Relaxed structures: HfZrSnO6

Hydrostatic pressure was applied to HfZrSnO6. The atoms and the lattice relaxed at each pressure.

HfZrSnO6 (P3m1), at 10 GPa, relaxed in PBE (Quantum ESPRESSO):
{"group": "P3m1", "cell": {"a": 3.533, "c": 8.916}, "sites": [["Hf", "1a", 0, 0, 0.0017], ["O", "1a", 0, 0, 0.2461], ["O", "1a", 0, 0, 0.7531], ["O", "1b", "1/3", "2/3", 0.416], ["O", "1b", "1/3", "2/3", 0.9183], ["O", "1c", "2/3", "1/3", 0.0839], ["O", "1c", "2/3", "1/3", 0.5822], ["Sn", "1b", "1/3", "2/3", 0.6679], ["Zr", "1c", "2/3", "1/3", 0.3307]]}

HfZrSnO6 (P3m1), at 15 GPa, relaxed in PBE (Quantum ESPRESSO):
{"group": "P3m1", "cell": {"a": 3.513, "c": 8.854}, "sites": [["Hf", "1a", 0, 0, 0.0015], ["O", "1a", 0, 0, 0.2463], ["O", "1a", 0, 0, 0.7529], ["O", "1b", "1/3", "2/3", 0.4166], ["O", "1b", "1/3", "2/3", 0.9178], ["O", "1c", "2/3", "1/3", 0.0839], ["O", "1c", "2/3", "1/3", 0.5823], ["Sn", "1b", "1/3", "2/3", 0.6678], ["Zr", "1c", "2/3", "1/3", 0.331]]}
